Relaxed structures: In3Ga3S2Se4

In In3Ga3S2Se4, one Se atom in 12 (site 1 of 4) was replaced by Cl, As or Sb. All runs used one cell of 36 atoms, in which the atoms and the lattice relaxed.

In3Ga3S2Se4 (P3m1), relaxed in r2SCAN+D3(BJ):
{"group": "P3m1", "cell": {"a": 3.823, "c": 24.539}, "sites": [["Ga", "1a", 0, 0, 0.8834], ["Ga", "1b", "1/3", "2/3", 0.3384], ["Ga", "1c", "2/3", "1/3", 0.6691], ["In", "1a", 0, 0, 0.9897], ["In", "1b", "1/3", "2/3", 0.2319], ["In", "1c", "2/3", "1/3", 0.5625], ["S", "1a", 0, 0, 0.3776], ["S", "1b", "1/3", "2/3", 0.7084], ["Se", "1a", 0, 0, 0.1761], ["Se", "1b", "1/3", "2/3", 0.5067], ["Se", "1c", "2/3", "1/3", 0.0457], ["Se", "1c", "2/3", "1/3", 0.8373]]}

In3Ga3S2Se4 (P3m1), relaxed in r2SCAN+D3(BJ)-ATM:
{"group": "P3m1", "cell": {"a": 3.826, "c": 24.669}, "sites": [["Ga", "1a", 0, 0, 0.1164], ["Ga", "1b", "1/3", "2/3", 0.3312], ["Ga", "1c", "2/3", "1/3", 0.6618], ["In", "1a", 0, 0, 0.0105], ["In", "1b", "1/3", "2/3", 0.4373], ["In", "1c", "2/3", "1/3", 0.7679], ["S", "1a", 0, 0, 0.6228], ["S", "1c", "2/3", "1/3", 0.2922], ["Se", "1a", 0, 0, 0.8234], ["Se", "1b", "1/3", "2/3", 0.1621], ["Se", "1b", "1/3", "2/3", 0.9549], ["Se", "1c", "2/3", "1/3", 0.4927]]}

In3Ga3S2Se4 (P3m1), relaxed in HSE06+D3(BJ):
{"group": "P3m1", "cell": {"a": 3.788, "c": 23.923}, "sites": [["Ga", "1a", 0, 0, 0.8828], ["Ga", "1b", "1/3", "2/3", 0.3392], ["Ga", "1c", "2/3", "1/3", 0.6702], ["In", "1a", 0, 0, 0.9914], ["In", "1b", "1/3", "2/3", 0.2304], ["In", "1c", "2/3", "1/3", 0.5614], ["S", "1a", 0, 0, 0.3795], ["S", "1b", "1/3", "2/3", 0.7104], ["Se", "1a", 0, 0, 0.1731], ["Se", "1b", "1/3", "2/3", 0.5041], ["Se", "1c", "2/3", "1/3", 0.0488], ["Se", "1c", "2/3", "1/3", 0.8355]]}

Cl substituting for Se (site 1 of 4) in In3Ga3S2Se4 (P3m1), 1 in 12, spin-polarized, relaxed in r2SCAN+D3(BJ):
{"group": "P31m", "cell": {"a": 6.607, "c": 24.548}, "sites": [["Cl", "1a", 0, 0, 0.1771], ["Ga", "1a", 0, 0, 0.8828], ["Ga", "2b", "1/3", "2/3", 0.8832], ["Ga", "3c", 0, 0.3333, 0.669], ["Ga", "3c", 0, 0.6669, 0.3404], ["In", "1a", 0, 0, 0.9891], ["In", "2b", "1/3", "2/3", 0.9896], ["In", "3c", 0, 0.3332, 0.5623], ["In", "3c", 0, 0.6519, 0.2337], ["S", "1a", 0, 0, 0.3773], ["S", "2b", "1/3", "2/3", 0.3773], ["S", "3c", 0, 0.6667, 0.7081], ["Se", "2b", "1/3", "2/3", 0.173], ["Se", "3c", 0, 0.3325, 0.0459], ["Se", "3c", 0, 0.3337, 0.8372], ["Se", "3c", 0, 0.6666, 0.5061]]}

Cl substituting for Se (site 1 of 4) in In3Ga3S2Se4 (P3m1), 1 in 12, spin-polarized, relaxed in rVV10:
{"group": "P31m", "cell": {"a": 6.793, "c": 24.362}, "sites": [["Cl", "1a", 0, 0, 0.1781], ["Ga", "1a", 0, 0, 0.881], ["Ga", "2b", "1/3", "2/3", 0.8815], ["Ga", "3c", 0, 0.3333, 0.6705], ["Ga", "3c", 0, 0.6694, 0.3432], ["In", "1a", 0, 0, 0.9902], ["In", "2b", "1/3", "2/3", 0.9909], ["In", "3c", 0, 0.3332, 0.5609], ["In", "3c", 0, 0.6484, 0.2322], ["S", "1a", 0, 0, 0.3803], ["S", "2b", "1/3", "2/3", 0.3788], ["S", "3c", 0, 0.6667, 0.7103], ["Se", "2b", "1/3", "2/3", 0.1694], ["Se", "3c", 0, 0.3322, 0.0481], ["Se", "3c", 0, 0.3338, 0.8344], ["Se", "3c", 0, 0.6665, 0.5039]]}

Cl substituting for Se (site 1 of 4) in In3Ga3S2Se4 (P3m1), 1 in 12, spin-polarized, relaxed in r2SCAN+D3(BJ)-ATM:
{"group": "P31m", "cell": {"a": 6.615, "c": 24.667}, "sites": [["Cl", "1a", 0, 0, 0.8226], ["Ga", "1a", 0, 0, 0.1168], ["Ga", "2b", "1/3", "2/3", 0.1165], ["Ga", "3c", 0, 0.3331, 0.6598], ["Ga", "3c", 0, 0.6667, 0.3313], ["In", "1a", 0, 0, 0.011], ["In", "2b", "1/3", "2/3", 0.0105], ["In", "3c", 0, 0.3476, 0.7661], ["In", "3c", 0, 0.6667, 0.4375], ["S", "1a", 0, 0, 0.6231], ["S", "2b", "1/3", "2/3", 0.6232], ["S", "3c", 0, 0.3333, 0.2924], ["Se", "2b", "1/3", "2/3", 0.8265], ["Se", "3c", 0, 0.3334, 0.4934], ["Se", "3c", 0, 0.6663, 0.1623], ["Se", "3c", 0, 0.6674, 0.9546]]}

As substituting for Se (site 1 of 4) in In3Ga3S2Se4 (P3m1), 1 in 12, relaxed in r2SCAN+D3(BJ):
{"group": "P31m", "cell": {"a": 6.643, "c": 24.197}, "sites": [["As", "1a", 0, 0, 0.1696], ["Ga", "1a", 0, 0, 0.8851], ["Ga", "2b", "1/3", "2/3", 0.8853], ["Ga", "3c", 0, 0.3333, 0.669], ["Ga", "3c", 0, 0.6665, 0.3372], ["In", "1a", 0, 0, 0.9928], ["In", "2b", "1/3", "2/3", 0.9933], ["In", "3c", 0, 0.3334, 0.5609], ["In", "3c", 0, 0.6804, 0.2289], ["S", "1a", 0, 0, 0.3772], ["S", "2b", "1/3", "2/3", 0.377], ["S", "3c", 0, 0.6667, 0.7086], ["Se", "2b", "1/3", "2/3", 0.1762], ["Se", "3c", 0, 0.3325, 0.0495], ["Se", "3c", 0, 0.3335, 0.8389], ["Se", "3c", 0, 0.6667, 0.5046]]}

As substituting for Se (site 1 of 4) in In3Ga3S2Se4 (P3m1), 1 in 12, relaxed in rVV10:
{"group": "P31m", "cell": {"a": 6.8, "c": 24.101}, "sites": [["As", "1a", 0, 0, 0.1671], ["Ga", "1a", 0, 0, 0.883], ["Ga", "2b", "1/3", "2/3", 0.8834], ["Ga", "3c", 0, 0.3335, 0.3393], ["Ga", "3c", 0, 0.6667, 0.6701], ["In", "1a", 0, 0, 0.9931], ["In", "2b", "1/3", "2/3", 0.994], ["In", "3c", 0, 0.318, 0.2283], ["In", "3c", 0, 0.6666, 0.5595], ["S", "1a", 0, 0, 0.3804], ["S", "2b", "1/3", "2/3", 0.3802], ["S", "3c", 0, 0.3333, 0.7106], ["Se", "2b", "1/3", "2/3", 0.1751], ["Se", "3c", 0, 0.3333, 0.5024], ["Se", "3c", 0, 0.6663, 0.8358], ["Se", "3c", 0, 0.6679, 0.0513]]}

As substituting for Se (site 1 of 4) in In3Ga3S2Se4 (P3m1), 1 in 12, relaxed in r2SCAN+D3(BJ)-ATM:
{"group": "P31m", "cell": {"a": 6.65, "c": 24.311}, "sites": [["As", "1a", 0, 0, 0.17], ["Ga", "1a", 0, 0, 0.8855], ["Ga", "2b", "1/3", "2/3", 0.8857], ["Ga", "3c", 0, 0.3335, 0.3369], ["Ga", "3c", 0, 0.6667, 0.6686], ["In", "1a", 0, 0, 0.9928], ["In", "2b", "1/3", "2/3", 0.9933], ["In", "3c", 0, 0.3196, 0.229], ["In", "3c", 0, 0.6666, 0.5609], ["S", "1a", 0, 0, 0.3767], ["S", "2b", "1/3", "2/3", 0.3765], ["S", "3c", 0, 0.3333, 0.708], ["Se", "2b", "1/3", "2/3", 0.1766], ["Se", "3c", 0, 0.3333, 0.505], ["Se", "3c", 0, 0.6665, 0.8395], ["Se", "3c", 0, 0.6675, 0.0491]]}

As substituting for Se (site 1 of 4) in In3Ga3S2Se4 (P3m1), 1 in 12, relaxed in HSE06+D3(BJ):
{"group": "P31m", "cell": {"a": 6.567, "c": 23.689}, "sites": [["As", "1a", 0, 0, 0.8354], ["Ga", "1a", 0, 0, 0.1159], ["Ga", "2b", "1/3", "2/3", 0.1157], ["Ga", "3c", 0, 0.3333, 0.3298], ["Ga", "3c", 0, 0.6668, 0.6619], ["In", "1a", 0, 0, 0.0063], ["In", "2b", "1/3", "2/3", 0.006], ["In", "3c", 0, 0.3334, 0.4396], ["In", "3c", 0, 0.6827, 0.7718], ["S", "1a", 0, 0, 0.6206], ["S", "2b", "1/3", "2/3", 0.6211], ["S", "3c", 0, 0.6667, 0.289], ["Se", "2b", "1/3", "2/3", 0.8267], ["Se", "3c", 0, 0.3327, 0.9483], ["Se", "3c", 0, 0.3334, 0.1633], ["Se", "3c", 0, 0.6666, 0.497]]}

Sb substituting for Se (site 1 of 4) in In3Ga3S2Se4 (P3m1), 1 in 12, relaxed in r2SCAN+D3(BJ):
{"group": "P31m", "cell": {"a": 6.603, "c": 24.91}, "sites": [["Ga", "1a", 0, 0, 0.1192], ["Ga", "2b", "1/3", "2/3", 0.1199], ["Ga", "3c", 0, 0.3325, 0.6576], ["Ga", "3c", 0, 0.6667, 0.3313], ["In", "1a", 0, 0, 0.0142], ["In", "2b", "1/3", "2/3", 0.0152], ["In", "3c", 0, 0.3164, 0.7626], ["In", "3c", 0, 0.6667, 0.4362], ["S", "1a", 0, 0, 0.618], ["S", "2b", "1/3", "2/3", 0.619], ["S", "3c", 0, 0.3334, 0.2923], ["Sb", "1a", 0, 0, 0.8379], ["Se", "2b", "1/3", "2/3", 0.8172], ["Se", "3c", 0, 0.3334, 0.4914], ["Se", "3c", 0, 0.6648, 0.9593], ["Se", "3c", 0, 0.6674, 0.1651]]}

Sb substituting for Se (site 1 of 4) in In3Ga3S2Se4 (P3m1), 1 in 12, relaxed in rVV10:
{"group": "P31m", "cell": {"a": 6.762, "c": 24.722}, "sites": [["Ga", "1a", 0, 0, 0.8794], ["Ga", "2b", "1/3", "2/3", 0.8789], ["Ga", "3c", 0, 0.3324, 0.3439], ["Ga", "3c", 0, 0.6667, 0.67], ["In", "1a", 0, 0, 0.9871], ["In", "2b", "1/3", "2/3", 0.9865], ["In", "3c", 0, 0.3152, 0.236], ["In", "3c", 0, 0.6667, 0.5623], ["S", "1a", 0, 0, 0.3845], ["S", "2b", "1/3", "2/3", 0.3834], ["S", "3c", 0, 0.3334, 0.7099], ["Sb", "1a", 0, 0, 0.1584], ["Se", "2b", "1/3", "2/3", 0.1804], ["Se", "3c", 0, 0.3334, 0.5061], ["Se", "3c", 0, 0.6652, 0.0437], ["Se", "3c", 0, 0.6673, 0.8325]]}

Sb substituting for Se (site 1 of 4) in In3Ga3S2Se4 (P3m1), 1 in 12, relaxed in r2SCAN+D3(BJ)-ATM:
{"group": "P31m", "cell": {"a": 6.61, "c": 25.04}, "sites": [["Ga", "1a", 0, 0, 0.881], ["Ga", "2b", "1/3", "2/3", 0.8804], ["Ga", "3c", 0, 0.3333, 0.6684], ["Ga", "3c", 0, 0.6677, 0.3421], ["In", "1a", 0, 0, 0.9855], ["In", "2b", "1/3", "2/3", 0.9846], ["In", "3c", 0, 0.3333, 0.5639], ["In", "3c", 0, 0.6837, 0.2376], ["S", "1a", 0, 0, 0.3816], ["S", "2b", "1/3", "2/3", 0.3805], ["S", "3c", 0, 0.6666, 0.7072], ["Sb", "1a", 0, 0, 0.1627], ["Se", "2b", "1/3", "2/3", 0.1834], ["Se", "3c", 0, 0.3327, 0.8354], ["Se", "3c", 0, 0.335, 0.0401], ["Se", "3c", 0, 0.6666, 0.5091]]}

Sb substituting for Se (site 1 of 4) in In3Ga3S2Se4 (P3m1), 1 in 12, relaxed in HSE06+D3(BJ):
{"group": "P31m", "cell": {"a": 6.538, "c": 24.258}, "sites": [["Ga", "1a", 0, 0, 0.1189], ["Ga", "2b", "1/3", "2/3", 0.12], ["Ga", "3c", 0, 0.3331, 0.6573], ["Ga", "3c", 0, 0.6667, 0.3303], ["In", "1a", 0, 0, 0.0115], ["In", "2b", "1/3", "2/3", 0.0131], ["In", "3c", 0, 0.3172, 0.7646], ["In", "3c", 0, 0.6667, 0.4375], ["S", "1a", 0, 0, 0.6168], ["S", "2b", "1/3", "2/3", 0.6174], ["S", "3c", 0, 0.3334, 0.2901], ["Sb", "1a", 0, 0, 0.8415], ["Se", "2b", "1/3", "2/3", 0.8212], ["Se", "3c", 0, 0.3334, 0.4941], ["Se", "3c", 0, 0.6637, 0.9553], ["Se", "3c", 0, 0.6678, 0.1665]]}
